Computed properties of HfZr2Pd4Ge2Si2 (Immm)

This crystal was derived from HfZr2Ni4Ge2Si2 (Immm) by replacing Ni by Pd.

Method
Structure relaxed by r2SCAN in a DFT program. Relaxed separately: the hybrid HSE06, PBEsol and the machine-learned potential PET-OMat-S.

Computing times, on virtual CPUs of a shared AMD EPYC server
Method | k-points | One run
r2SCAN | 8×8×8 | 2.6 min on 1 CPU
PBEsol | 8×8×8 | 1.7 min on 1 CPU
r2SCAN (second run) | 8×8×8 | 1.7 min on 1 CPU
HSE06 | 8×8×8 | 65 s on 16 CPUs
HSEsol | 8×8×8 | 67 s on 16 CPUs
PET-OMat-S | n/a | under 1 s on 1 CPU
PBEsol+DMFT (w2dynamics) | 8×8×8 | not given
One run is the wall time to compute the 11-atom cell from scratch, at fixed geometry with those k-points, plus any analysis of its bands, orbitals and charges, which differs between methods. DMFT's k-points and times are for primitive cells, which can have fewer atoms, and one run covers its bands and all the iterations of its loop.

HSE06 tends to make a metal's bands too wide and its moments too large, so a GGA is often nearer to measurement. The density of states is a broadened average over interpolated bands, and can be 20% or more from the value at the Fermi level itself.

Structure
The crystal is orthorhombic (Immm). Its primitive cell in POSCAR format:
HfZr2Pd4Ge2Si2
1.0
-4.0024 0 0
0 6.802 0
2.0012 -3.401 -6.6486
Si Pd Ge Zr Hf
2 4 2 2 1
Direct
0.7872 0.7872 0.5744
0.2128 0.2128 0.4256
0.6786 0.9757 0.3571
0.3214 0.0243 0.6429
0.6786 0.3814 0.3571
0.3214 0.6186 0.6429
0.5 0.6969 0
0.5 0.3031 0
0.123 0.623 0.246
0.877 0.377 0.754
0 0 0

Properties
Property | r2SCAN | HSE06 | PBEsol | PET-OMat-S
Formation energy (eV/atom) | −0.849 | −0.962 | −0.892 | −0.816
Volume per atom (Å³) | 16.45 | 16.36 | 16.15 | 16.73
Bulk modulus (GPa) | 169 | n/a | 174 | 155
Density of states within 0.4 eV of E_F (states/eV per atom) | 0.32 | 0.24 | 0.36 | n/a
Shear modulus (GPa) | 83 | n/a | 84 | 71
Debye temperature from elasticity (K) | 395 | n/a | 396 | 367
Highest phonon at Γ (cm⁻¹) | n/a | n/a | 376 | 359

It has no band gap in r2SCAN. It has none in HSE06 or HSEsol either. Dynamical mean-field theory (PBEsol+DMFT in w2dynamics; U = 5.1 eV and J = 0.7 eV on Pd d) describes the paramagnet at 600 K. Such results depend on U and J. The paramagnet is a Fermi liquid. It has a mass enhancement of 1.0 and no large unscreened d moment.

Stability
At 0 K, PBEsol finds no imaginary vibration at the zone centre.